Relaxed structures: MgScNO

Hydrostatic pressure was applied to MgScNO. The atoms and the lattice relaxed at each pressure.

MgScNO (P4/mmm), relaxed in r2SCAN (VASP):
{"group": "P4/mmm", "cell": {"a": 3.115, "c": 4.37}, "sites": [["Mg", "1a", 0, 0, 0], ["N", "1b", 0, 0, 0.5], ["O", "1c", 0.5, 0.5, 0], ["Sc", "1d", 0.5, 0.5, 0.5]]}

MgScNO (P4/mmm), relaxed in HSEsol (VASP):
{"group": "P4/mmm", "cell": {"a": 3.092, "c": 4.333}, "sites": [["Mg", "1a", 0, 0, 0], ["N", "1b", 0, 0, 0.5], ["O", "1c", 0.5, 0.5, 0], ["Sc", "1d", 0.5, 0.5, 0.5]]}

MgScNO (P4/mmm), relaxed in WC (SIESTA):
{"group": "P4/mmm", "cell": {"a": 3.11, "c": 4.373}, "sites": [["Mg", "1a", 0, 0, 0], ["N", "1b", 0, 0, 0.5], ["O", "1c", 0.5, 0.5, 0], ["Sc", "1d", 0.5, 0.5, 0.5]]}

MgScNO (P4/mmm), at 2.5 GPa, relaxed in r2SCAN (VASP):
{"group": "P4/mmm", "cell": {"a": 3.102, "c": 4.352}, "sites": [["Mg", "1a", 0, 0, 0], ["N", "1b", 0, 0, 0.5], ["O", "1c", 0.5, 0.5, 0], ["Sc", "1d", 0.5, 0.5, 0.5]]}

MgScNO (P4/mmm), at 2.5 GPa, relaxed in PBEsol (VASP):
{"group": "P4/mmm", "cell": {"a": 3.088, "c": 4.34}, "sites": [["Mg", "1a", 0, 0, 0], ["N", "1b", 0, 0, 0.5], ["O", "1c", 0.5, 0.5, 0], ["Sc", "1d", 0.5, 0.5, 0.5]]}

MgScNO (P4/mmm), at 2.5 GPa, relaxed in LDA (GPAW):
{"group": "P4/mmm", "cell": {"a": 3.056, "c": 4.287}, "sites": [["Mg", "1a", 0, 0, 0], ["N", "1b", 0, 0, 0.5], ["O", "1c", 0.5, 0.5, 0], ["Sc", "1d", 0.5, 0.5, 0.5]]}

MgScNO (P4/mmm), at 2.5 GPa, relaxed in HSEsol (VASP):
{"group": "P4/mmm", "cell": {"a": 3.079, "c": 4.316}, "sites": [["Mg", "1a", 0, 0, 0], ["N", "1b", 0, 0, 0.5], ["O", "1c", 0.5, 0.5, 0], ["Sc", "1d", 0.5, 0.5, 0.5]]}

MgScNO (P4/mmm), at 2.5 GPa, relaxed in WC (SIESTA):
{"group": "P4/mmm", "cell": {"a": 3.096, "c": 4.354}, "sites": [["Mg", "1a", 0, 0, 0], ["N", "1b", 0, 0, 0.5], ["O", "1c", 0.5, 0.5, 0], ["Sc", "1d", 0.5, 0.5, 0.5]]}

MgScNO (P4/mmm), at 5 GPa, relaxed in r2SCAN (VASP):
{"group": "P4/mmm", "cell": {"a": 3.089, "c": 4.335}, "sites": [["Mg", "1a", 0, 0, 0], ["N", "1b", 0, 0, 0.5], ["O", "1c", 0.5, 0.5, 0], ["Sc", "1d", 0.5, 0.5, 0.5]]}

MgScNO (P4/mmm), at 5 GPa, relaxed in PBEsol (VASP):
{"group": "P4/mmm", "cell": {"a": 3.076, "c": 4.322}, "sites": [["Mg", "1a", 0, 0, 0], ["N", "1b", 0, 0, 0.5], ["O", "1c", 0.5, 0.5, 0], ["Sc", "1d", 0.5, 0.5, 0.5]]}

MgScNO (P4/mmm), at 5 GPa, relaxed in LDA (GPAW):
{"group": "P4/mmm", "cell": {"a": 3.044, "c": 4.27}, "sites": [["Mg", "1a", 0, 0, 0], ["N", "1b", 0, 0, 0.5], ["O", "1c", 0.5, 0.5, 0], ["Sc", "1d", 0.5, 0.5, 0.5]]}

MgScNO (P4/mmm), at 5 GPa, relaxed in HSEsol (VASP):
{"group": "P4/mmm", "cell": {"a": 3.067, "c": 4.3}, "sites": [["Mg", "1a", 0, 0, 0], ["N", "1b", 0, 0, 0.5], ["O", "1c", 0.5, 0.5, 0], ["Sc", "1d", 0.5, 0.5, 0.5]]}

MgScNO (P4/mmm), at 5 GPa, relaxed in WC (SIESTA):
{"group": "P4/mmm", "cell": {"a": 3.083, "c": 4.336}, "sites": [["Mg", "1a", 0, 0, 0], ["N", "1b", 0, 0, 0.5], ["O", "1c", 0.5, 0.5, 0], ["Sc", "1d", 0.5, 0.5, 0.5]]}

MgScNO (P4/mmm), at 7.5 GPa, relaxed in r2SCAN (VASP):
{"group": "P4/mmm", "cell": {"a": 3.077, "c": 4.318}, "sites": [["Mg", "1a", 0, 0, 0], ["N", "1b", 0, 0, 0.5], ["O", "1c", 0.5, 0.5, 0], ["Sc", "1d", 0.5, 0.5, 0.5]]}

MgScNO (P4/mmm), at 7.5 GPa, relaxed in PBEsol (VASP):
{"group": "P4/mmm", "cell": {"a": 3.064, "c": 4.305}, "sites": [["Mg", "1a", 0, 0, 0], ["N", "1b", 0, 0, 0.5], ["O", "1c", 0.5, 0.5, 0], ["Sc", "1d", 0.5, 0.5, 0.5]]}

MgScNO (P4/mmm), at 7.5 GPa, relaxed in LDA (GPAW):
{"group": "P4/mmm", "cell": {"a": 3.032, "c": 4.255}, "sites": [["Mg", "1a", 0, 0, 0], ["N", "1b", 0, 0, 0.5], ["O", "1c", 0.5, 0.5, 0], ["Sc", "1d", 0.5, 0.5, 0.5]]}

MgScNO (P4/mmm), at 7.5 GPa, relaxed in HSEsol (VASP):
{"group": "P4/mmm", "cell": {"a": 3.055, "c": 4.284}, "sites": [["Mg", "1a", 0, 0, 0], ["N", "1b", 0, 0, 0.5], ["O", "1c", 0.5, 0.5, 0], ["Sc", "1d", 0.5, 0.5, 0.5]]}

MgScNO (P4/mmm), at 7.5 GPa, relaxed in WC (SIESTA):
{"group": "P4/mmm", "cell": {"a": 3.071, "c": 4.318}, "sites": [["Mg", "1a", 0, 0, 0], ["N", "1b", 0, 0, 0.5], ["O", "1c", 0.5, 0.5, 0], ["Sc", "1d", 0.5, 0.5, 0.5]]}

MgScNO (P4/mmm), at 10 GPa, relaxed in r2SCAN (VASP):
{"group": "P4/mmm", "cell": {"a": 3.065, "c": 4.303}, "sites": [["Mg", "1a", 0, 0, 0], ["N", "1b", 0, 0, 0.5], ["O", "1c", 0.5, 0.5, 0], ["Sc", "1d", 0.5, 0.5, 0.5]]}

MgScNO (P4/mmm), at 10 GPa, relaxed in PBEsol (VASP):
{"group": "P4/mmm", "cell": {"a": 3.052, "c": 4.289}, "sites": [["Mg", "1a", 0, 0, 0], ["N", "1b", 0, 0, 0.5], ["O", "1c", 0.5, 0.5, 0], ["Sc", "1d", 0.5, 0.5, 0.5]]}

MgScNO (P4/mmm), at 10 GPa, relaxed in LDA (GPAW):
{"group": "P4/mmm", "cell": {"a": 3.022, "c": 4.24}, "sites": [["Mg", "1a", 0, 0, 0], ["N", "1b", 0, 0, 0.5], ["O", "1c", 0.5, 0.5, 0], ["Sc", "1d", 0.5, 0.5, 0.5]]}

MgScNO (P4/mmm), at 10 GPa, relaxed in HSEsol (VASP):
{"group": "P4/mmm", "cell": {"a": 3.044, "c": 4.269}, "sites": [["Mg", "1a", 0, 0, 0], ["N", "1b", 0, 0, 0.5], ["O", "1c", 0.5, 0.5, 0], ["Sc", "1d", 0.5, 0.5, 0.5]]}

MgScNO (P4/mmm), at 10 GPa, relaxed in WC (SIESTA):
{"group": "P4/mmm", "cell": {"a": 3.059, "c": 4.301}, "sites": [["Mg", "1a", 0, 0, 0], ["N", "1b", 0, 0, 0.5], ["O", "1c", 0.5, 0.5, 0], ["Sc", "1d", 0.5, 0.5, 0.5]]}
